Crystal record: Zr2Co2Ni (Immm)

The starting structure is a calculated one from the Alexandria database (agm005917927).

How was it computed?
We optimised the atoms and lattice with plane-wave r2SCAN in VASP, keeping the symmetry. For comparison we relaxed it with PBEsol (VASP) and the machine-learned potential MACE-MPA-0.

Computing times, on virtual CPUs of a shared Intel Xeon server
Method | k-points | One run
r2SCAN (VASP) | 12×12×12 | not given
r2SCAN (GPAW) | 12×12×12 | 9.4 min on 8 CPUs
PBEsol (VASP) | 12×12×12 | not given
rSCAN (VASP) | 12×12×12 | not given
TM (VASP) | 12×12×12 | not given
MACE-MPA-0 | n/a | under 1 s on 1 CPU
One run is the wall time to compute the 5-atom cell from scratch, at fixed geometry with those k-points, plus any analysis of its bands, orbitals and charges, which differs between methods.

The properties listed below are for a state with no moment on Co or Ni. The density of states is a broadened average over interpolated bands, and can be 20% or more from the value at the Fermi level itself. The k-mesh alone can make changes of about 3% in the density of states, so its trend here is hardly resolved.

Where are the atoms?
The crystal is orthorhombic (Immm). Its primitive cell in POSCAR format:
Zr2Co2Ni
1.0
1.9768 -2.516 3.7439
-1.9768 2.516 3.7439
-1.9768 -2.516 -3.7439
Co Ni Zr
2 1 2
Direct
0.2741 0 0.2741
0.7259 0 0.7259
0 0.5 0.5
0.2916 0.2916 0
0.7084 0.7084 0

What does the calculation predict?
Property | r2SCAN | PBEsol | MACE-MPA-0
Formation energy (eV/atom) | −0.225 | −0.356 | −0.312
Volume per atom (Å³) | 14.90 | 14.59 | 15.28
Bulk modulus (GPa) | n/a | n/a | 159
Density of states at E_F (states/eV per atom) | 1.11 | 1.15 | n/a

It has no band gap in r2SCAN, and the states at the Fermi level are mainly Co d, Zr d and Ni d.

What is known of its stability?
At 0 K, MACE-MPA-0 finds no imaginary vibration in a supercell of 40 atoms.